Orthorhombic BaAl2TiO6 from first principles

This crystal was derived from BaAl2ZrO6 (Imm2; itself made from LaAlO3 by substitution) by replacing Zr by Ti.

Structure relaxed by PBE in the program VASP. Relaxed separately: the machine-learned potential SevenNet-0.

Computing times, on virtual CPUs of a shared server
Method | k-points | One run
PBE (VASP) | 7×7×7 | 3.8 min on 1 CPU
SevenNet-0 | n/a | under 1 s on 1 CPU
One run is the wall time to compute the 10-atom cell from scratch, at fixed geometry with those k-points, plus any analysis of its bands, orbitals and charges, which differs between methods.

A machine-learned potential finds that this structure, once disturbed, distorts and gains at least 150 meV per atom.

The crystal is orthorhombic (Imm2). Its primitive cell in POSCAR format:
BaAl2TiO6
1.0
-2.7945 3.7717 2.6333
2.7945 -3.7717 2.6333
2.7945 3.7717 -2.6333
O Al Ti Ba
6 2 1 1
Direct
0.6022 0.5799 0.5997
0.6022 0.0026 0.0223
0.9803 0.5799 0.9777
0.9803 0.0026 0.4003
0.0511 0.5511 0.5
0.3104 0.3104 0
0.2432 0.5072 0.7359
0.7713 0.5072 0.2641
0.9494 0.9494 0
0.5095 0.0095 0.5

Ba has 5 O at 2.41 to 2.61 Å; Ti has 5 O at 1.90 to 2.03 Å; Al has 6 O at 1.79 to 2.25 Å.

At 0 K, SevenNet-0 finds it unstable, with imaginary vibration at the zone centre (down to 138i cm⁻¹).

Property | Method and value
Band gap (eV) | PBE gives 2.08
Formation energy (eV/atom) | PBE gives −2.747, SevenNet-0 gives −2.802
Volume per atom (Å³) | PBE gives 11.10, SevenNet-0 gives 10.99
Harmonic-mean hole mass (m_e) | PBE gives 1.21

In PBE the gap is direct; the valence edge is mainly O p; the conduction edge is mainly Ti d.